SrNiGaGe2 (I4mm)

This crystal was modelled from SrNiSnGe2 (I4mm) by replacing Sn by Ga.

How was it computed?
Structure relaxed by r2SCAN in our DFT code. Relaxed separately: PBEsol (our DFT code).

Computing times, on virtual CPUs of a shared AMD EPYC server
Method | k-points | One run
r2SCAN (our DFT code) | 9×9×9 | 65 s on 1 CPU
PBEsol (our DFT code) | 9×9×9 | 40 s on 1 CPU
r2SCAN+rVV10 (our DFT code) | 9×9×9 | 35 s on 1 CPU
HSE06 (our DFT code) | 7×7×7 | 57 s on 4 CPUs
PBEsol+DMFT (w2dynamics) | 10×10×10 | not given
One run is the wall time to compute the 5-atom cell from scratch, at fixed geometry with those k-points, plus any analysis of its bands, orbitals and charges, which differs between methods. DMFT's k-points and times are for primitive cells, which can have fewer atoms, and one run covers its bands and all the iterations of its loop.

The properties listed below are for a state with no moment on Ni. The plasma energy is the unscreened one, from the bands' slopes on the Fermi surface, which was sampled on a fine grid of its own, and not on the k-mesh. It is not the plasmon's energy, which is shifted by transitions between bands. Among metals that have been measured, Drude fits to optical data mostly come within 10% of such values for simple and noble metals. They are up to about 40% lower for transition metals and their compounds, and lower still for strongly correlated ones. The mean over directions is a root mean square. The resistivity is only the part that phonons cause in a perfect, ordered crystal, by the Boltzmann equation with harmonic phonons and no thermal expansion. In tests, half of 74 compounds measured 1.1 to 2 times r2SCAN's value, or 1.2 to 2.1 times PBEsol's, in part from their defects. A quarter measured more, carbides often several times as much, and a few about a third less than was computed. The mean over directions is the inverse of the mean conductivity, and is near a polycrystal's value.

Where are the atoms?
The crystal is tetragonal (I4mm). Its primitive cell in POSCAR format:
SrNiGaGe2
1.0
0 -4.3596 0
-4.3596 0 0
2.1798 -2.1798 -5.0131
Ni Ge Sr Ga
1 2 1 1
Direct
0.3525 0.6475 0.2949
0.7542 0.7458 0.4917
0.2542 0.2458 0.4917
0.0017 0.9983 0.9967
0.5916 0.4084 0.8169

What does the calculation predict?
Method | Formation energy (eV/atom) | Volume per atom (Å³) | Resistivity from phonons at 300 K (mean over directions), in μΩ cm | Drude plasma energy (mean over directions), in eV
r2SCAN | −0.478 | 19.06 | 18.5 | 4.36
PBEsol | −0.522 | 18.64 | 16.9 | 4.33

It has no band gap in r2SCAN. It has none in HSE06 either. Local-orbital BLYP in the program SIESTA disagrees on the volume per atom, giving 21.11 Å³. Dynamical mean-field theory (PBEsol+DMFT in w2dynamics; U = 8.5 eV and J = 0.93 eV on Ni d) describes the paramagnet at 600 K. Such results depend on U and J. The paramagnet is a Fermi liquid. It has a mass enhancement of 1.1 and no large unscreened d moment.

What is known of its stability?
At 0 K, r2SCAN finds no imaginary vibration in a supercell of 135 atoms.